Orthorhombic Sr2Zr2O3Te3 from first principles

Sr2Zr2O3Te3 was modelled from Sr2Ti2O3S3 (Pmmm; itself made from BaTiO3 by substitution) by replacing Ti by Zr, then replacing S by Te.

PBE: plane-wave DFT (VASP), gave the structure
SevenNet-0: machine-learned potential, relaxed for itself
LAK: meta-GGA DFT (VASP), at the PBE geometry

Computing times, on virtual CPUs of a shared server
Method | k-points | One run
PBE (VASP) | 5×6×3 | 3.6 min on 2 CPUs
LAK (VASP) | 5×6×3 | 14 min on 2 CPUs
SevenNet-0 | n/a | under 1 s on 1 CPU
One run is the wall time to compute the 10-atom cell from scratch, at fixed geometry with those k-points, plus any analysis of its bands, orbitals and charges, which differs between methods.

A machine-learned potential finds that this structure, once disturbed, distorts and gains at least 339 meV per atom. Spin-orbit coupling is left out of the properties listed below, though the crystal holds Te.

The crystal is orthorhombic (Pmmm). Its primitive cell in POSCAR format:
Sr2Zr2O3Te3
1.0
5.801 0 0
0 5.345 0
0 0 8.1365
O Te Zr Sr
3 3 2 2
Direct
0 0 0.2477
0 0.5 0
0 0 0.7523
0.5 0 0
0.5 0 0.5
0 0.5 0.5
0 0 0
0 0 0.5
0.5 0.5 0.2425
0.5 0.5 0.7575

Property | Method and value
Band gap (eV) | PBE gives 0.00, LAK gives 0.33
Formation energy (eV/atom) | PBE gives −1.749, SevenNet-0 gives −1.771
Volume per atom (Å³) | PBE gives 25.23, SevenNet-0 gives 25.19

It has no band gap in PBE.

At 0 K, SevenNet-0 finds it unstable, with imaginary vibration at the zone centre (down to 389i cm⁻¹).